Relaxed structures: KTiS2

Films of KTiS2 with (11-20) faces were cut to different thicknesses. Each has the bulk's composition, and bare surfaces. Indices refer to the conventional cell of the ordered crystal (R-3m). The in-plane lattice was held at the bulk's, and all atoms relaxed.

The (11-20) surface of KTiS2 (R-3m), 3.7 Å film, spin-polarized, relaxed in PBE (GPAW):
8
Lattice="7.5825 -0.0031 0 -1.7617 6.0849 0 0 0 14.8293" pbc="T T F"
K 3.791 -0.002 6.157
S 0.89 1.856 6.309
S 4.931 4.226 6.309
Ti -0.881 3.042 7.364
Ti 0 0 7.466
S 5.812 1.183 8.52
S 0.009 4.898 8.52
K 2.91 3.041 8.672

The (11-20) surface of KTiS2 (R-3m), 5.5 Å film, spin-polarized, relaxed in PBE (GPAW):
12
Lattice="7.5825 -0.0031 0 -1.7617 6.0849 0 0 0 16.6586" pbc="T T F"
K 3.791 -0.002 5.959
S 0.808 1.552 6.429
S 5.013 4.53 6.429
Ti -0.881 3.042 7.051
Ti 0 0 8.329
S 5.491 1.362 8.329
K 2.91 3.041 8.329
S 0.33 4.719 8.329
Ti -0.881 3.042 9.608
S 0.808 1.552 10.229
S 5.013 4.53 10.229
K 3.791 -0.002 10.7

The (11-20) surface of KTiS2 (R-3m), 7.3 Å film, spin-polarized, relaxed in PBE (GPAW):
16
Lattice="7.5825 -0.0031 0 -1.7617 6.0849 0 0 0 18.4879" pbc="T T F"
K 3.791 -0.002 6.01
S 0.69 1.613 6.298
S 5.13 4.468 6.298
Ti -0.881 3.042 7.21
K 2.91 3.041 7.97
Ti 0 0 8.194
S 5.561 1.471 8.5
S 0.259 4.61 8.5
S 1.14 1.568 9.988
S 4.681 4.514 9.988
Ti -0.881 3.042 10.294
K 3.791 -0.002 10.518
Ti 0 0 11.278
S 6.011 1.426 12.19
S -0.19 4.656 12.19
K 2.91 3.041 12.478
